Relaxed structures: CuInS2

The amount of Si in CuInS2 was varied, by putting it in place of one In atom in cells of 32 and 16 atoms. In each cell the atoms and the lattice relaxed.

CuInS2 (I-42d), relaxed in PBEsol (GPAW):
{"group": "I-42d", "cell": {"a": 5.488, "c": 11.058}, "sites": [["Cu", "4a", 0, 0, 0], ["In", "4b", 0, 0, 0.5], ["S", "8d", 0.2189, 0.25, 0.125]]}

Si substituting for In in CuInS2 (I-42d), 12.5% Si, relaxed in PBEsol (GPAW):
{"group": "I-4", "cell": {"a": 7.723, "c": 22.04}, "sites": [["Cu", "4e", 0, 0, 0.2564], ["Cu", "4f", 0, 0.5, 0.0003], ["Cu", "8g", 0.2408, 0.758, 0.122], ["In", "2b", 0, 0, 0.5], ["In", "2c", 0, 0.5, 0.25], ["In", "2d", 0, 0.5, 0.75], ["In", "8g", 0.2436, 0.2496, 0.1249], ["S", "8g", 0.0135, 0.2395, 0.9454], ["S", "8g", 0.0167, 0.2663, 0.4377], ["S", "8g", 0.0175, 0.7721, 0.1896], ["S", "8g", 0.0196, 0.759, 0.683], ["Si", "2a", 0, 0, 0]]}

Si substituting for In in CuInS2 (I-42d), 25% Si, relaxed in PBEsol (GPAW):
16
Lattice="2.7086 2.6992 -5.5321 2.7086 2.6992 5.5321 5.4327 -5.414 0" pbc="T T T"
In 5.44 -2.706 -2.777
In 5.41 2.691 -2.777
S 6.97 -1.295 -1.239
S 3.88 1.28 -1.239
Cu 0 0 -0.001
Cu 5.425 -0.008 0.029
Si 2.709 2.699 -0.011
S 6.747 -3.928 1.207
S 4.103 3.912 1.207
S 4.275 -1.421 1.412
S 6.575 1.405 1.412
Cu 5.505 -2.779 2.761
Cu 5.345 2.764 2.761
S 6.782 -1.54 4.16
S 4.068 1.524 4.16
In 5.425 -0.008 5.529
